Relaxed structures: Sn2CN4

A uniaxial stress strained Sn2CN4 along [001]. Positive strain is tensile. The atoms and the rest of the lattice relaxed, so that the only stress is the imposed one.

Sn2CN4 (Aea2), relaxed in BLYP (SIESTA):
{"group": "Aea2", "cell": {"a": 6.351, "b": 15.248, "c": 5.787}, "sites": [["C", "4a", 0, 0, 0.0839], ["N", "8b", 0.0505, 0.4208, 0.6008], ["N", "8b", 0.1102, 0.2067, 0.615], ["Sn", "8b", 0.0854, 0.1941, 0.9752]]}

Sn2CN4 (Aea2), -1.2% uniaxial strain along [001], relaxed in r2SCAN (our DFT code):
{"group": "Aea2", "cell": {"a": 6.244, "b": 15.144, "c": 5.572}, "sites": [["C", "4a", 0, 0, 0.0787], ["N", "8b", 0.0346, 0.4212, 0.5912], ["N", "8b", 0.1193, 0.214, 0.6227], ["Sn", "8b", 0.0847, 0.1949, 0.9797]]}

Sn2CN4 (Aea2), -1.2% uniaxial strain along [001], relaxed in PBEsol (our DFT code):
{"group": "Aea2", "cell": {"a": 6.246, "b": 15.159, "c": 5.566}, "sites": [["C", "4a", 0, 0, 0.0792], ["N", "8b", 0.035, 0.4209, 0.5923], ["N", "8b", 0.1178, 0.2127, 0.6211], ["Sn", "8b", 0.0845, 0.1949, 0.9799]]}

Sn2CN4 (Aea2), -1.2% uniaxial strain along [001], relaxed in BLYP (SIESTA):
{"group": "Aea2", "cell": {"a": 6.351, "b": 15.286, "c": 5.718}, "sites": [["C", "4a", 0, 0, 0.0862], ["N", "8b", 0.0517, 0.4211, 0.6033], ["N", "8b", 0.1103, 0.2064, 0.6116], ["Sn", "8b", 0.0838, 0.1934, 0.9749]]}

Sn2CN4 (Aea2), +1.2% uniaxial strain along [001], relaxed in r2SCAN (our DFT code):
{"group": "Aea2", "cell": {"a": 6.239, "b": 15.105, "c": 5.707}, "sites": [["C", "4a", 0, 0, 0.0719], ["N", "8b", 0.0322, 0.4208, 0.5838], ["N", "8b", 0.1207, 0.2157, 0.6316], ["Sn", "8b", 0.0872, 0.1965, 0.9816]]}

Sn2CN4 (Aea2), +1.2% uniaxial strain along [001], relaxed in PBEsol (our DFT code):
{"group": "Aea2", "cell": {"a": 6.241, "b": 15.117, "c": 5.701}, "sites": [["C", "4a", 0, 0, 0.0725], ["N", "8b", 0.0328, 0.4206, 0.5851], ["N", "8b", 0.1194, 0.2145, 0.63], ["Sn", "8b", 0.0869, 0.1964, 0.9816]]}

Sn2CN4 (Aea2), +1.2% uniaxial strain along [001], relaxed in BLYP (SIESTA):
{"group": "Aea2", "cell": {"a": 6.352, "b": 15.212, "c": 5.857}, "sites": [["C", "4a", 0, 0, 0.0814], ["N", "8b", 0.0494, 0.4205, 0.5981], ["N", "8b", 0.1099, 0.207, 0.6184], ["Sn", "8b", 0.0872, 0.1949, 0.9757]]}

Sn2CN4 (Aea2), +2.4% uniaxial strain along [001], relaxed in r2SCAN (our DFT code):
{"group": "Aea2", "cell": {"a": 6.237, "b": 15.09, "c": 5.775}, "sites": [["C", "4a", 0, 0, 0.0682], ["N", "8b", 0.031, 0.4207, 0.5799], ["N", "8b", 0.1215, 0.2166, 0.6361], ["Sn", "8b", 0.0883, 0.1972, 0.9829]]}

Sn2CN4 (Aea2), +2.4% uniaxial strain along [001], relaxed in PBEsol (our DFT code):
{"group": "Aea2", "cell": {"a": 6.24, "b": 15.107, "c": 5.768}, "sites": [["C", "4a", 0, 0, 0.0685], ["N", "8b", 0.0315, 0.4204, 0.5809], ["N", "8b", 0.1203, 0.2155, 0.6347], ["Sn", "8b", 0.088, 0.1972, 0.983]]}

Sn2CN4 (Aea2), +2.4% uniaxial strain along [001], relaxed in BLYP (SIESTA):
{"group": "Aea2", "cell": {"a": 6.353, "b": 15.181, "c": 5.926}, "sites": [["C", "4a", 0, 0, 0.0787], ["N", "8b", 0.0486, 0.4202, 0.5952], ["N", "8b", 0.11, 0.2074, 0.622], ["Sn", "8b", 0.0887, 0.1956, 0.9765]]}

Sn2CN4 (Aea2), +2.4% uniaxial strain along [001], other dimensions held, relaxed in r2SCAN (our DFT code):
{"group": "Aea2", "cell": {"a": 6.243, "b": 15.125, "c": 5.775}, "sites": [["C", "4a", 0, 0, 0.0672], ["N", "8b", 0.0296, 0.4208, 0.5788], ["N", "8b", 0.122, 0.2171, 0.6369], ["Sn", "8b", 0.0882, 0.1973, 0.9836]]}

Sn2CN4 (Aea2), +2.4% uniaxial strain along [001], other dimensions held, relaxed in PBEsol (our DFT code):
{"group": "Aea2", "cell": {"a": 6.244, "b": 15.138, "c": 5.768}, "sites": [["C", "4a", 0, 0, 0.0678], ["N", "8b", 0.0304, 0.4205, 0.5801], ["N", "8b", 0.1208, 0.2159, 0.6354], ["Sn", "8b", 0.0879, 0.1972, 0.9835]]}

Sn2CN4 (Aea2), +2.4% uniaxial strain along [001], other dimensions held, relaxed in BLYP (SIESTA):
{"group": "Aea2", "cell": {"a": 6.353, "b": 15.248, "c": 5.926}, "sites": [["C", "4a", 0, 0, 0.0774], ["N", "8b", 0.0474, 0.4205, 0.594], ["N", "8b", 0.1106, 0.2081, 0.623], ["Sn", "8b", 0.0883, 0.1955, 0.9772]]}
